Crystal record: Cu3Zr2TiN6 (C2/m)

Cu3Zr2TiN6 was built from MgTiN2 (R-3m) by replacing 66.7% of the Ti by Zr in an ordered pattern, then replacing Mg by Cu.

r2SCAN: meta-GGA DFT (our DFT code), gave the structure
HSE06: hybrid DFT (our DFT code), relaxed for itself
PBEsol: plane-wave DFT (our DFT code), relaxed for itself
MACE-MPA-0: machine-learned potential, relaxed for itself

Computing times, on virtual CPUs of a shared AMD EPYC server
Method | k-points | One run
r2SCAN (our DFT code) | 8×8×7 | 2.2 min on 1 CPU
PBEsol (our DFT code) | 8×8×7 | 79 s on 1 CPU
TASK (VASP) | 8×8×7 | not given
HSE06 (our DFT code) | 8×8×7 | 2.4 min on 8 CPUs
MACE-MPA-0 | n/a | under 1 s on 1 CPU
One run is the wall time to compute the 12-atom cell from scratch, at fixed geometry with those k-points, plus any analysis of its bands, orbitals and charges, which differs between methods.

A machine-learned potential finds that this structure, once disturbed, distorts and gains at least 66 meV per atom. HSE06 tends to make a metal's bands too wide and its moments too large, so a GGA is often nearer to measurement. The density of states is a broadened average over interpolated bands, and can be 20% or more from the value at the Fermi level itself.

The crystal is monoclinic (C2/m). Its primitive cell in extended XYZ format, in Å:
12
Lattice="-0.1141 5.6191 -0.2583 4.6952 2.7108 -0.5167 -1.1807 -0.6817 -4.8277" pbc="T T T"
N 1.705 4.775 -1.682
N 3.374 7.532 -2.019
N 0.233 2.131 -1.502
N 0 5.584 -3.842
N 1.553 2.893 -3.842
N 3.222 5.65 -4.179
Cu 0.032 5.367 -0.258
Cu 1.381 3.029 -0.258
Cu 3.054 5.553 -0.517
Zr 1.752 1.024 -2.672
Zr 3.29 3.782 -2.931
Ti 0.116 3.857 -2.672

At 0 K, r2SCAN finds it unstable, with imaginary vibration at the zone centre (down to 97i cm⁻¹).

Method | Formation energy (eV/atom) | Volume per atom (Å³) | Density of states within 0.4 eV of E_F (states/eV per atom) | Highest phonon at Γ (cm⁻¹)
r2SCAN | −0.622 | 11.03 | 0.61 | 679
HSE06 | −0.443 | 11.02 | 0.42 | n/a
PBEsol | −0.566 | 10.69 | 0.64 | 662
MACE-MPA-0 | −0.591 | 11.81 | n/a | 624

It has no band gap in r2SCAN, and the states at the Fermi level are mainly N p and Cu d. It has none in HSE06 either.